Relaxed structures: Sc5Ir4Pd

Films of Sc5Ir4Pd with (110) faces were cut to different thicknesses. Each has the bulk's composition, and bare surfaces. The in-plane lattice was held at the bulk's, and all atoms relaxed.

The (110) surface of Sc5Ir4Pd (P4/mmm), 4.5 Å film, relaxed in r2SCAN (VASP):
20
Lattice="16.8064 0 0 0 4.4908 0 0 0 15.2253" pbc="T T F"
Sc 0 2.245 6.432
Sc 3.247 2.245 6.428
Sc 13.559 2.245 6.428
Sc 6.483 2.245 6.453
Sc 10.323 2.245 6.453
Ir 1.63 0 6.646
Ir 15.176 0 6.646
Ir 4.92 0 6.651
Ir 11.886 0 6.651
Pd 8.403 0 6.772
Pd 8.403 2.245 8.453
Ir 1.63 2.245 8.579
Ir 4.92 2.245 8.574
Ir 11.886 2.245 8.574
Ir 15.176 2.245 8.579
Sc 0 0 8.793
Sc 3.247 0 8.797
Sc 6.483 0 8.772
Sc 10.323 0 8.772
Sc 13.559 0 8.797

The (110) surface of Sc5Ir4Pd (P4/mmm), 4.5 Å film, relaxed in PBEsol (Quantum ESPRESSO):
20
Lattice="16.6553 0 0 0 4.4463 0 0 0 15.2253" pbc="T T F"
Sc 0 2.223 6.434
Sc 3.224 2.223 6.431
Sc 13.431 2.223 6.431
Sc 6.437 2.223 6.455
Sc 10.219 2.223 6.455
Ir 1.617 0 6.67
Ir 4.88 0 6.673
Ir 11.776 0 6.673
Ir 15.039 0 6.67
Pd 8.328 0 6.782
Pd 8.328 2.223 8.444
Ir 1.617 2.223 8.555
Ir 4.88 2.223 8.552
Ir 11.776 2.223 8.552
Ir 15.039 2.223 8.555
Sc 0 0 8.791
Sc 3.224 0 8.795
Sc 6.437 0 8.771
Sc 10.219 0 8.771
Sc 13.431 0 8.795

The (110) surface of Sc5Ir4Pd (P4/mmm), 6.7 Å film, relaxed in r2SCAN (VASP):
30
Lattice="16.8064 0 0 0 4.4908 0 0 0 17.4506" pbc="T T F"
Sc 0 2.245 6.387
Sc 3.261 2.245 6.381
Sc 6.51 2.245 6.423
Sc 10.297 2.245 6.423
Sc 13.546 2.245 6.381
Ir 1.641 0 6.588
Ir 4.966 0 6.605
Ir 11.84 0 6.605
Ir 15.165 0 6.588
Pd 8.403 0 6.66
Sc 0 0 8.725
Sc 3.27 0 8.725
Sc 6.565 0 8.725
Sc 10.241 0 8.725
Sc 13.536 0 8.725
Ir 1.643 2.245 8.725
Ir 4.954 2.245 8.725
Pd 8.403 2.245 8.725
Ir 11.852 2.245 8.725
Ir 15.163 2.245 8.725
Ir 4.966 0 10.845
Pd 8.403 0 10.791
Ir 11.84 0 10.845
Ir 1.641 0 10.863
Ir 15.165 0 10.863
Sc 6.51 2.245 11.028
Sc 10.297 2.245 11.028
Sc 0 2.245 11.064
Sc 3.261 2.245 11.069
Sc 13.546 2.245 11.069

The (110) surface of Sc5Ir4Pd (P4/mmm), 6.7 Å film, relaxed in PBEsol (Quantum ESPRESSO):
30
Lattice="16.6553 0 0 0 4.4463 0 0 0 17.4506" pbc="T T F"
Sc 0 2.223 6.407
Sc 3.23 2.223 6.402
Sc 6.453 2.223 6.446
Sc 10.202 2.223 6.446
Sc 13.425 2.223 6.402
Ir 1.623 0 6.612
Ir 4.916 0 6.634
Ir 11.74 0 6.634
Ir 15.032 0 6.612
Pd 8.328 0 6.69
Sc 0 0 8.725
Sc 3.24 0 8.725
Sc 6.511 0 8.725
Sc 10.145 0 8.725
Sc 13.416 0 8.725
Ir 1.629 2.223 8.725
Ir 4.905 2.223 8.725
Pd 8.328 2.223 8.725
Ir 11.751 2.223 8.725
Ir 15.027 2.223 8.725
Ir 1.623 0 10.839
Ir 4.916 0 10.817
Pd 8.328 0 10.76
Ir 11.74 0 10.817
Ir 15.032 0 10.839
Sc 0 2.223 11.044
Sc 3.23 2.223 11.049
Sc 6.453 2.223 11.004
Sc 10.202 2.223 11.004
Sc 13.425 2.223 11.049

The (110) surface of Sc5Ir4Pd (P4/mmm), 8.9 Å film, relaxed in r2SCAN (VASP):
40
Lattice="16.8064 0 0 0 4.4908 0 0 0 19.6759" pbc="T T F"
Sc 0 2.245 6.368
Sc 3.268 2.245 6.366
Sc 6.499 2.245 6.404
Sc 10.308 2.245 6.404
Sc 13.539 2.245 6.366
Ir 1.644 0 6.597
Ir 4.964 0 6.618
Ir 11.842 0 6.618
Ir 15.163 0 6.597
Pd 8.403 0 6.67
Pd 8.403 2.245 8.646
Sc 0 0 8.702
Sc 3.277 0 8.703
Sc 6.587 0 8.714
Sc 10.219 0 8.714
Sc 13.529 0 8.703
Ir 1.645 2.245 8.686
Ir 4.965 2.245 8.696
Ir 11.842 2.245 8.696
Ir 15.161 2.245 8.686
Ir 1.645 0 10.99
Ir 4.965 0 10.98
Pd 8.403 0 11.03
Ir 11.842 0 10.98
Ir 15.161 0 10.99
Sc 0 2.245 10.974
Sc 3.277 2.245 10.972
Sc 6.587 2.245 10.962
Sc 10.219 2.245 10.962
Sc 13.529 2.245 10.972
Pd 8.403 2.245 13.006
Ir 1.644 2.245 13.079
Ir 4.964 2.245 13.058
Ir 11.842 2.245 13.058
Ir 15.163 2.245 13.079
Sc 0 0 13.308
Sc 3.268 0 13.31
Sc 6.499 0 13.271
Sc 10.308 0 13.271
Sc 13.539 0 13.31

The (110) surface of Sc5Ir4Pd (P4/mmm), 8.9 Å film, relaxed in PBEsol (Quantum ESPRESSO):
40
Lattice="16.6553 0 0 0 4.4463 0 0 0 19.6759" pbc="T T F"
Sc 0 2.223 6.398
Sc 3.242 2.223 6.395
Sc 6.452 2.223 6.438
Sc 10.204 2.223 6.438
Sc 13.413 2.223 6.395
Ir 1.63 0 6.635
Ir 15.025 0 6.635
Ir 4.923 0 6.657
Pd 8.328 0 6.709
Ir 11.732 0 6.657
Sc 0 0 8.717
Sc 3.251 0 8.718
Sc 6.535 0 8.729
Sc 10.12 0 8.729
Sc 13.404 0 8.718
Ir 1.633 2.223 8.693
Ir 4.921 2.223 8.704
Pd 8.328 2.223 8.665
Ir 11.734 2.223 8.704
Ir 15.023 2.223 8.693
Sc 6.535 2.223 10.946
Sc 10.12 2.223 10.946
Ir 1.633 0 10.982
Ir 4.921 0 10.972
Pd 8.328 0 11.011
Ir 11.734 0 10.972
Ir 15.023 0 10.982
Sc 0 2.223 10.959
Sc 3.251 2.223 10.958
Sc 13.404 2.223 10.958
Ir 1.63 2.223 13.041
Ir 4.923 2.223 13.019
Pd 8.328 2.223 12.967
Ir 11.732 2.223 13.019
Ir 15.025 2.223 13.041
Sc 6.452 0 13.238
Sc 10.204 0 13.238
Sc 0 0 13.277
Sc 3.242 0 13.281
Sc 13.413 0 13.281
